Relaxed structures: AgCu2Al

Hydrostatic pressure was applied to AgCu2Al. The atoms and the lattice relaxed at each pressure.

AgCu2Al (R-3m), at 4 GPa, relaxed in PBE (Quantum ESPRESSO):
{"group": "R-3m", "cell": {"a": 4.253, "c": 20.914}, "sites": [["Ag", "6c", 0, 0, 0.375], ["Al", "3a", 0, 0, 0], ["Al", "3b", 0, 0, 0.5], ["Cu", "6c", 0, 0, 0.1231], ["Cu", "6c", 0, 0, 0.2407]]}

AgCu2Al (R-3m), at 8 GPa, relaxed in PBE (Quantum ESPRESSO):
{"group": "R-3m", "cell": {"a": 4.215, "c": 20.724}, "sites": [["Ag", "6c", 0, 0, 0.375], ["Al", "3a", 0, 0, 0], ["Al", "3b", 0, 0, 0.5], ["Cu", "6c", 0, 0, 0.1231], ["Cu", "6c", 0, 0, 0.2409]]}

AgCu2Al (R-3m), at 16 GPa, relaxed in PBE (Quantum ESPRESSO):
{"group": "R-3m", "cell": {"a": 4.153, "c": 20.41}, "sites": [["Ag", "6c", 0, 0, 0.3749], ["Al", "3a", 0, 0, 0], ["Al", "3b", 0, 0, 0.5], ["Cu", "6c", 0, 0, 0.1232], ["Cu", "6c", 0, 0, 0.2411]]}
